Relaxed structures: Sc6Ge2PTe3

One point defect at a time was put into Sc6Ge2PTe3: Sc vacancy (site 1 of 2); Te vacancy (site 1 of 2). The perfect cell has 36 atoms. Its lattice was held, and the atoms relaxed.

A neutral Sc vacancy (site 1 of 2) in Sc6Ge2PTe3 (C2/m), 36-atom cell, relaxed in r2SCAN:
35
Lattice="-1.1517 -5.9688 -6.6711 -1.1517 5.9688 -6.6711 9.1898 0 -6.6709" pbc="T T T"
Sc 6.916 -3.957 -14.783
Sc -0.025 0 -14.762
Sc 6.916 3.957 -14.783
Sc 3.493 -1.923 -14.747
Sc 3.493 1.923 -14.747
P 4.502 0 -13.273
Sc 5.764 -1.952 -11.928
Sc 2.278 0 -11.85
Sc 5.764 1.952 -11.928
Te 6.878 -3.962 -10.031
Te 3.454 -2.017 -9.991
Te -0.032 0 -10.01
Te 6.903 0 -10.003
Te 3.454 2.017 -9.991
Te 6.878 3.962 -10.031
Sc 1.129 -1.969 -8.118
Sc 4.58 0 -8.121
Sc 1.129 1.969 -8.118
Ge 2.291 -3.972 -6.671
Ge -1.139 -1.984 -6.701
Ge 5.747 -1.986 -6.676
P 2.305 0 -6.678
Ge -1.139 1.984 -6.701
Ge 5.747 1.986 -6.676
Ge 2.291 3.972 -6.671
Sc -0.011 0 -5.276
Sc -0.028 -4.001 -5.205
Sc 3.438 -1.982 -5.247
Sc 6.938 0 -5.209
Sc 3.438 1.982 -5.247
Sc -0.028 4.001 -5.205
Te 1.157 -1.981 -3.341
Te 4.59 0 -3.337
Te 1.157 1.981 -3.341
P -0.003 0 -0.012

A neutral Sc vacancy (site 1 of 2) in Sc6Ge2PTe3 (C2/m), 36-atom cell, relaxed in PBEsol:
35
Lattice="-1.137 -5.8867 -6.5848 -1.137 5.8867 -6.5848 9.0677 0 -6.5837" pbc="T T T"
Te 5.67 -1.963 -16.461
Te 5.67 1.963 -16.461
Sc 6.822 -3.923 -14.604
Sc 3.445 -1.895 -14.565
Sc -0.04 0 -14.589
Sc 3.445 1.895 -14.565
Sc 6.822 3.923 -14.604
Ge 4.538 -3.926 -13.168
Ge 7.914 -1.891 -13.238
Ge 7.914 1.891 -13.238
Ge 4.538 3.926 -13.168
P 4.469 0 -13.11
Sc 5.669 -1.92 -11.746
Sc 2.258 0 -11.689
Sc 5.669 1.92 -11.746
Te 0.005 -3.917 -9.882
Te 3.412 -1.995 -9.862
Te -0.061 0 -9.888
Te 6.813 0 -9.867
Te 3.412 1.995 -9.862
Te 0.005 3.917 -9.882
Sc 1.137 -1.923 -8.029
Sc 4.51 0 -8.024
Sc 1.137 1.923 -8.029
Ge 2.254 -3.916 -6.585
P 2.276 0 -6.59
P 9.064 0 -6.594
Ge 2.254 3.916 -6.585
Sc 3.389 -1.942 -5.166
Sc 0.023 0 -5.165
Sc 3.389 1.942 -5.166
Sc -0.042 -3.93 -5.147
Sc 6.853 0 -5.127
Sc -0.042 3.93 -5.147
Te 4.531 0 -3.29

A neutral Te vacancy (site 1 of 2) in Sc6Ge2PTe3 (C2/m), 36-atom cell, relaxed in r2SCAN:
{"group": "C2/m", "cell": {"a": 13.54, "b": 11.938, "c": 11.356, "beta": 116.18}, "sites": [["Ge", "4h", 0, 0.3333, 0.5], ["Ge", "8j", 0.1674, 0.1671, 0.8337], ["P", "2c", 0, 0, 0.5], ["P", "4i", 0.167, 0.5, 0.8334], ["Sc", "4i", 0.0157, 0, 0.7414], ["Sc", "4i", 0.1519, 0.5, 0.5896], ["Sc", "4i", 0.1816, 0.5, 0.0769], ["Sc", "8j", 0.0166, 0.3343, 0.7467], ["Sc", "8j", 0.1507, 0.1656, 0.5854], ["Sc", "8j", 0.1837, 0.1642, 0.0799], ["Te", "4g", 0, 0.3289, 0], ["Te", "4i", 0.1662, 0.5, 0.333], ["Te", "8j", 0.1646, 0.1655, 0.3296]]}

A neutral Te vacancy (site 1 of 2) in Sc6Ge2PTe3 (C2/m), 36-atom cell, relaxed in PBEsol:
{"group": "C2/m", "cell": {"a": 13.364, "b": 11.773, "c": 11.206, "beta": 116.19}, "sites": [["Ge", "4h", 0, 0.3334, 0.5], ["Ge", "8j", 0.1676, 0.1669, 0.8336], ["P", "2c", 0, 0, 0.5], ["P", "4i", 0.1668, 0.5, 0.8334], ["Sc", "4i", 0.0143, 0, 0.7399], ["Sc", "4i", 0.1535, 0.5, 0.5904], ["Sc", "4i", 0.1798, 0.5, 0.076], ["Sc", "8j", 0.0161, 0.3349, 0.7473], ["Sc", "8j", 0.1512, 0.1649, 0.5844], ["Sc", "8j", 0.1836, 0.1637, 0.0803], ["Te", "4g", 0, 0.3284, 0], ["Te", "4i", 0.1661, 0.5, 0.333], ["Te", "8j", 0.1649, 0.1664, 0.3298]]}
